Relaxed structures: Mg2HgZnTe4

Biaxial strain was applied to Mg2HgZnTe4 in the (100) plane. Positive strain is tensile. Indices refer to the conventional cell of the ordered crystal (Pmm2). On the tetragonal axes of the simpler crystal in which Zn and Hg aren't told apart, (100) is of the type {100}. The atoms and the rest of the lattice relaxed, so that the only stress is the imposed one.

Mg2HgZnTe4 (Pmm2), relaxed in r2SCAN (our DFT code):
{"group": "Pmm2", "cell": {"a": 4.527, "b": 9.07, "c": 6.394}, "sites": [["Hg", "1c", 0.5, 0, 0.4977], ["Mg", "2g", 0, 0.2585, 0.9996], ["Te", "1a", 0, 0, 0.766], ["Te", "1b", 0, 0.5, 0.728], ["Te", "2h", 0.5, 0.2632, 0.2545], ["Zn", "1d", 0.5, 0.5, 0.5001]]}

Mg2HgZnTe4 (Pmm2), relaxed in r2SCAN+D3(BJ) (our DFT code):
{"group": "Pmm2", "cell": {"a": 4.498, "b": 9.016, "c": 6.355}, "sites": [["Hg", "1c", 0.5, 0, 0.497], ["Mg", "2g", 0, 0.2585, 0.9996], ["Te", "1a", 0, 0, 0.7663], ["Te", "1b", 0, 0.5, 0.7282], ["Te", "2h", 0.5, 0.2634, 0.2543], ["Zn", "1d", 0.5, 0.5, 0.5006]]}

Mg2HgZnTe4 (Pmm2), relaxed in LDA (CP2K):
{"group": "Pmm2", "cell": {"a": 4.477, "b": 8.957, "c": 6.33}, "sites": [["Hg", "1c", 0.5, 0, 0.497], ["Mg", "2g", 0, 0.2584, 0.9999], ["Te", "1a", 0, 0, 0.7621], ["Te", "1b", 0, 0.5, 0.7251], ["Te", "2h", 0.5, 0.2635, 0.2573], ["Zn", "1d", 0.5, 0.5, 0.5013]]}

Mg2HgZnTe4 (Pmm2), -0.8% biaxial strain in the (100) plane, relaxed in r2SCAN (our DFT code):
{"group": "Pmm2", "cell": {"a": 4.558, "b": 8.998, "c": 6.343}, "sites": [["Hg", "1c", 0.5, 0, 0.4997], ["Mg", "2g", 0, 0.2588, 0.001], ["Te", "1a", 0, 0, 0.7651], ["Te", "1b", 0, 0.5, 0.7264], ["Te", "2h", 0.5, 0.2631, 0.2529], ["Zn", "1d", 0.5, 0.5, 0.5009]]}

Mg2HgZnTe4 (Pmm2), -0.8% biaxial strain in the (100) plane, relaxed in PBEsol (our DFT code):
{"group": "Pmm2", "cell": {"a": 4.53, "b": 8.927, "c": 6.31}, "sites": [["Hg", "1c", 0.5, 0, 0.5005], ["Mg", "2g", 0, 0.2591, 0.0012], ["Te", "1a", 0, 0, 0.7629], ["Te", "1b", 0, 0.5, 0.724], ["Te", "2h", 0.5, 0.2627, 0.2546], ["Zn", "1d", 0.5, 0.5, 0.501]]}

Mg2HgZnTe4 (Pmm2), -0.8% biaxial strain in the (100) plane, relaxed in r2SCAN+D3(BJ) (our DFT code):
{"group": "Pmm2", "cell": {"a": 4.531, "b": 8.944, "c": 6.304}, "sites": [["Hg", "1c", 0.5, 0, 0.4992], ["Mg", "2g", 0, 0.2588, 0.0011], ["Te", "1a", 0, 0, 0.7655], ["Te", "1b", 0, 0.5, 0.7265], ["Te", "2h", 0.5, 0.2634, 0.2526], ["Zn", "1d", 0.5, 0.5, 0.5015]]}

Mg2HgZnTe4 (Pmm2), -0.8% biaxial strain in the (100) plane, relaxed in LDA (CP2K):
{"group": "Pmm2", "cell": {"a": 4.507, "b": 8.881, "c": 6.279}, "sites": [["Hg", "1c", 0.5, 0, 0.4991], ["Mg", "2g", 0, 0.2585, 0.0007], ["Te", "1a", 0, 0, 0.7614], ["Te", "1b", 0, 0.5, 0.7239], ["Te", "2h", 0.5, 0.2636, 0.2557], ["Zn", "1d", 0.5, 0.5, 0.5028]]}

Mg2HgZnTe4 (Pmm2), +0.8% biaxial strain in the (100) plane, relaxed in r2SCAN (our DFT code):
{"group": "Pmm2", "cell": {"a": 4.497, "b": 9.143, "c": 6.446}, "sites": [["Hg", "1c", 0.5, 0, 0.4958], ["Mg", "2g", 0, 0.2582, 0.9984], ["Te", "1a", 0, 0, 0.7668], ["Te", "1b", 0, 0.5, 0.7294], ["Te", "2h", 0.5, 0.2633, 0.256], ["Zn", "1d", 0.5, 0.5, 0.4993]]}

Mg2HgZnTe4 (Pmm2), +0.8% biaxial strain in the (100) plane, relaxed in PBEsol (our DFT code):
{"group": "Pmm2", "cell": {"a": 4.467, "b": 9.071, "c": 6.412}, "sites": [["Hg", "1c", 0.5, 0, 0.4965], ["Mg", "2g", 0, 0.2584, 0.9984], ["Te", "1a", 0, 0, 0.7645], ["Te", "1b", 0, 0.5, 0.7273], ["Te", "2h", 0.5, 0.2628, 0.2579], ["Zn", "1d", 0.5, 0.5, 0.4991]]}

Mg2HgZnTe4 (Pmm2), +0.8% biaxial strain in the (100) plane, relaxed in r2SCAN+D3(BJ) (our DFT code):
{"group": "Pmm2", "cell": {"a": 4.468, "b": 9.088, "c": 6.406}, "sites": [["Hg", "1c", 0.5, 0, 0.495], ["Mg", "2g", 0, 0.2582, 0.9983], ["Te", "1a", 0, 0, 0.7672], ["Te", "1b", 0, 0.5, 0.7297], ["Te", "2h", 0.5, 0.2635, 0.2559], ["Zn", "1d", 0.5, 0.5, 0.4998]]}

Mg2HgZnTe4 (Pmm2), +0.8% biaxial strain in the (100) plane, relaxed in LDA (CP2K):
{"group": "Pmm2", "cell": {"a": 4.45, "b": 9.024, "c": 6.381}, "sites": [["Hg", "1c", 0.5, 0, 0.4956], ["Mg", "2g", 0, 0.2588, 0.9996], ["Te", "1a", 0, 0, 0.763], ["Te", "1b", 0, 0.5, 0.7257], ["Te", "2h", 0.5, 0.2634, 0.2585], ["Zn", "1d", 0.5, 0.5, 0.4995]]}

Mg2HgZnTe4 (Pmm2), +1.6% biaxial strain in the (100) plane, relaxed in r2SCAN (our DFT code):
{"group": "Pmm2", "cell": {"a": 4.469, "b": 9.216, "c": 6.497}, "sites": [["Hg", "1c", 0.5, 0, 0.4943], ["Mg", "2g", 0, 0.2579, 0.9973], ["Te", "1a", 0, 0, 0.7675], ["Te", "1b", 0, 0.5, 0.7307], ["Te", "2h", 0.5, 0.2633, 0.2573], ["Zn", "1d", 0.5, 0.5, 0.4985]]}

Mg2HgZnTe4 (Pmm2), +1.6% biaxial strain in the (100) plane, relaxed in PBEsol (our DFT code):
{"group": "Pmm2", "cell": {"a": 4.438, "b": 9.143, "c": 6.463}, "sites": [["Hg", "1c", 0.5, 0, 0.4948], ["Mg", "2g", 0, 0.2581, 0.9972], ["Te", "1a", 0, 0, 0.7652], ["Te", "1b", 0, 0.5, 0.7286], ["Te", "2h", 0.5, 0.2628, 0.2593], ["Zn", "1d", 0.5, 0.5, 0.4983]]}

Mg2HgZnTe4 (Pmm2), +1.6% biaxial strain in the (100) plane, relaxed in r2SCAN+D3(BJ) (our DFT code):
{"group": "Pmm2", "cell": {"a": 4.439, "b": 9.161, "c": 6.457}, "sites": [["Hg", "1c", 0.5, 0, 0.4933], ["Mg", "2g", 0, 0.2579, 0.997], ["Te", "1a", 0, 0, 0.768], ["Te", "1b", 0, 0.5, 0.7311], ["Te", "2h", 0.5, 0.2635, 0.2573], ["Zn", "1d", 0.5, 0.5, 0.4989]]}

Mg2HgZnTe4 (Pmm2), +1.6% biaxial strain in the (100) plane, relaxed in LDA (CP2K):
{"group": "Pmm2", "cell": {"a": 4.42, "b": 9.096, "c": 6.431}, "sites": [["Hg", "1c", 0.5, 0, 0.494], ["Mg", "2g", 0, 0.2583, 0.9979], ["Te", "1a", 0, 0, 0.7637], ["Te", "1b", 0, 0.5, 0.7272], ["Te", "2h", 0.5, 0.2633, 0.2602], ["Zn", "1d", 0.5, 0.5, 0.4988]]}

Mg2HgZnTe4 (Pmm2), +1.6% biaxial strain in the (100) plane, other dimensions held, relaxed in r2SCAN (our DFT code):
{"group": "Pmm2", "cell": {"a": 4.527, "b": 9.216, "c": 6.497}, "sites": [["Hg", "1c", 0.5, 0, 0.4966], ["Mg", "2g", 0, 0.2581, 0.9984], ["Te", "1a", 0, 0, 0.7664], ["Te", "1b", 0, 0.5, 0.7294], ["Te", "2h", 0.5, 0.2631, 0.2562], ["Zn", "1d", 0.5, 0.5, 0.4986]]}

Mg2HgZnTe4 (Pmm2), +1.6% biaxial strain in the (100) plane, other dimensions held, relaxed in PBEsol (our DFT code):
{"group": "Pmm2", "cell": {"a": 4.498, "b": 9.143, "c": 6.463}, "sites": [["Hg", "1c", 0.5, 0, 0.4972], ["Mg", "2g", 0, 0.2583, 0.9984], ["Te", "1a", 0, 0, 0.7639], ["Te", "1b", 0, 0.5, 0.7272], ["Te", "2h", 0.5, 0.2626, 0.2582], ["Zn", "1d", 0.5, 0.5, 0.4985]]}

Mg2HgZnTe4 (Pmm2), +1.6% biaxial strain in the (100) plane, other dimensions held, relaxed in r2SCAN+D3(BJ) (our DFT code):
{"group": "Pmm2", "cell": {"a": 4.498, "b": 9.161, "c": 6.457}, "sites": [["Hg", "1c", 0.5, 0, 0.4957], ["Mg", "2g", 0, 0.2581, 0.9983], ["Te", "1a", 0, 0, 0.7668], ["Te", "1b", 0, 0.5, 0.7296], ["Te", "2h", 0.5, 0.2633, 0.2561], ["Zn", "1d", 0.5, 0.5, 0.4991]]}

Mg2HgZnTe4 (Pmm2), +1.6% biaxial strain in the (100) plane, other dimensions held, relaxed in LDA (CP2K):
{"group": "Pmm2", "cell": {"a": 4.479, "b": 9.096, "c": 6.431}, "sites": [["Hg", "1c", 0.5, 0, 0.4957], ["Mg", "2g", 0, 0.2582, 0.9994], ["Te", "1a", 0, 0, 0.7619], ["Te", "1b", 0, 0.5, 0.7259], ["Te", "2h", 0.5, 0.2632, 0.2591], ["Zn", "1d", 0.5, 0.5, 0.4993]]}
